Computed properties of CaMg2S3 (C2/m)

This crystal was derived from CaMg2S3 (Immm) by rearranging the Mg and Ca atoms into a pattern of space group C2/m.

Method
HSE06: hybrid DFT (our DFT code), gave the structure
r2SCAN: meta-GGA DFT (our DFT code), relaxed for itself
PET-OMAD-S: machine-learned potential, relaxed for itself

Computing times, on virtual CPUs of a shared AMD EPYC server
Method | k-points | One run
HSE06 (our DFT code) | 5×5×4 | 70 s on 4 CPUs
HSE06 (VASP) | 3×3×3 | not given
r2SCAN (our DFT code) | 5×5×4 | 74 s on 1 CPU
GLLB-SC (GPAW) | 5×5×4 | not given
TASK (VASP) | 5×5×4 | not given
DD-r2SCANH (our DFT code) | 3×3×2 | 71 s on 1 CPU
PET-OMAD-S | n/a | under 1 s on 1 CPU
One run is the wall time to compute the 12-atom cell from scratch, at fixed geometry with those k-points, plus any analysis of its bands, orbitals and charges, which differs between methods. One run of DD-r2SCANH (our DFT code) leaves out the run for its permittivity. Semilocal runs correct the energies, forces and stresses of HSE06 (VASP) for a coarse k-mesh, and a single run's time leaves them out.

The formation energy's elemental references include the S8 molecule.

Properties
Property | Method and value
Band gap (eV) | HSE06 gives 4.17, r2SCAN gives 3.60
Formation energy (eV/atom) | HSE06 gives −1.808, r2SCAN gives −1.927, PET-OMAD-S gives −1.719
Volume per atom (Å³) | HSE06 gives 19.35, r2SCAN gives 19.42, PET-OMAD-S gives 19.00
Bulk modulus (GPa) | PET-OMAD-S gives 68
Harmonic-mean hole mass (m_e) | r2SCAN gives 0.55
Shear modulus (GPa) | PET-OMAD-S gives 44

In HSE06 the gap is indirect; the valence edge is mainly S p. GLLB-SC in the program GPAW disagrees on the band gap, giving 5.49 eV.

Stability
At 0 K, PBEsol in our DFT code finds no imaginary vibration at the zone centre.

Structure
The crystal is monoclinic (C2/m). Its primitive cell in POSCAR format:
CaMg2S3
1.0
-1.9055 -2.6845 -5.6974
1.8964 2.6845 -5.7004
3.7933 -5.3629 -0.003
Mg Ca S
4 2 6
Direct
0.1668 0.1668 0.5
0.6668 0.6668 0
0.3315 0.3315 0
0.0021 0.0021 0
0.834 0.834 0.5
0.4996 0.4996 0.5
0.7567 0.2562 0.7673
0.2562 0.7567 0.2327
0.0774 0.577 0.7673
0.577 0.0774 0.2327
0.3989 0.9347 0.7586
0.9347 0.3989 0.2414

Ca has 6 S at 2.76 to 2.78 Å; Mg has 6 S at 2.59 to 2.74 Å.